Computed properties of LaLuTa2N4O2 (Fmm2)

This crystal was modelled from LaTaN2O (C2/m) by replacing 50% of the La by Lu in an ordered pattern.

How was it computed?
VASP relaxed the cell in r2SCAN, with PBE PAW potentials (N, O, La, Lu, Ta_pv), a 520 eV cutoff, Gaussian smearing of 0.02 eV. A copy was also relaxed with the hybrid HSE06 (VASP) and PBEsol (VASP).

Computing times, on virtual CPUs of a shared Intel Xeon server
Method | k-points | One run
r2SCAN (VASP) | 6×6×6 | 2.4 min on 4 CPUs
PBEsol (VASP) | 6×6×6 | 4.3 min on 1 CPU
MS1 (VASP) | 6×6×6 | 8.1 min on 1 CPU
mBJ (VASP) | 6×6×6 | 31 min on 1 CPU
HSE06 (VASP) | 3×3×3 | 7.6 min on 16 CPUs
RS-DDH (VASP) | 3×3×3 | 4.5 min on 16 CPUs
One run is the wall time to compute the 10-atom cell from scratch, at fixed geometry with those k-points, plus any analysis of its bands, orbitals and charges, which differs between methods. One run of RS-DDH (VASP) leaves out the run for its permittivity. Semilocal runs correct the energies, forces and stresses of HSE06 (VASP) for a coarse k-mesh, and a single run's time leaves them out.

A machine-learned potential finds that this structure, once disturbed, distorts and gains at least 43 meV per atom. Optical values are for the mean permittivity over polarisations, from direct transitions, broadened by 0.1 eV or more, and lack excitons, local fields and phonons. They have a k-mesh of their own (12×12×12), which can leave them a few per cent off. For HSE06 they come from its own bands, often on a coarser mesh. The onset of absorption is not the band gap. In tests on known crystals, it was typically 23% too low in PBEsol and 8% too low in r2SCAN, but 9% too high with the hybrid HSE06. In tests on transparent crystals, the index at 589 nm was typically 11% too high in PBEsol and 6% too high in r2SCAN, and 3 or 4% off with the hybrid HSE06. The HSE06 k-mesh is coarse, which can put its gap about 0.05 eV off.

Where are the atoms?
The crystal is orthorhombic, Fmm2 (No. 42), with a = 7.791 Å, b = 7.844 Å, c = 8.249 Å. Its sites are N 8b (1/4, 1/4, 0.247), 8d (0.322, 0, 0.482); O 8c (0, 0.325, 0.012); Lu 4a (0, 0, 0.758); La 4a (0, 0, 0.248); Ta 8b (1/4, 1/4, 0.006).

What does the calculation predict?
Band gap (eV): r2SCAN gives 1.38, HSE06 gives 2.02, PBEsol gives 0.97
Formation energy (eV/atom): r2SCAN gives −2.159, HSE06 gives −2.009, PBEsol gives −2.000
Volume per atom (Å³): r2SCAN gives 12.60, HSE06 gives 12.52, PBEsol gives 12.40
Onset of strong absorption (10 per μm), in eV: r2SCAN gives 2.07, HSE06 gives 2.76, PBEsol gives 1.66
Reflectance at 589 nm (%): r2SCAN gives 32.7, HSE06 gives 25.3, PBEsol gives 35.6

In r2SCAN the gap is indirect; the valence edge is mainly N p; the conduction edge is mainly Ta d.

What is known of its stability?
At 0 K, the machine-learned potential MACE-MPA-0 finds it unstable, with imaginary vibration at the zone centre (down to 191i cm⁻¹).